Orthorhombic InAuSn8 from first principles

This crystal was modelled from AuSn4 (Ccce) by replacing 50% of the Au by In in an ordered pattern.

GPAW relaxed the cell in PBE, with GPAW's PBE PAW data sets, plane waves to 550 eV, Gaussian smearing of 0.1 eV. A copy was also relaxed with the machine-learned potential SevenNet-0 and LDA (VASP).

Computing times, on virtual CPUs of a shared server
Method | k-points | One run
PBE (GPAW) | 5×5×5 | 2.7 min on 6 CPUs
LDA (VASP) | 5×5×5 | not given
r2SCAN (VASP) | 5×5×5 | not given
SevenNet-0 | n/a | under 1 s on 1 CPU
One run is the wall time to compute the 10-atom cell from scratch, at fixed geometry with those k-points, plus any analysis of its bands, orbitals and charges, which differs between methods.

A machine-learned potential finds that this structure, once disturbed, distorts and gains at least 18 meV per atom. The density of states is a broadened average over interpolated bands, and can be 20% or more from the value at the Fermi level itself.

The crystal is orthorhombic, C222 (No. 21), with a = 6.683 Å, b = 12.056 Å, c = 6.832 Å. Its sites are Sn 8l (0.357, 0.1374, 0.177), 8l (0.169, 0.1329, 0.652); In 2a (0, 0, 0); Au 2c (0, 1/2, 1/2).

Method | Formation energy (eV/atom) | Volume per atom (Å³) | Density of states within 0.4 eV of E_F (states/eV per atom)
PBE | 0.011 | 27.53 | 0.43
SevenNet-0 | −0.032 | 27.83 | n/a
LDA | −0.044 | 25.60 | 0.40

It has no band gap in PBE, and the states at the Fermi level are mainly Sn p.

At 0 K, SevenNet-0 finds a vibration that is very soft or unstable.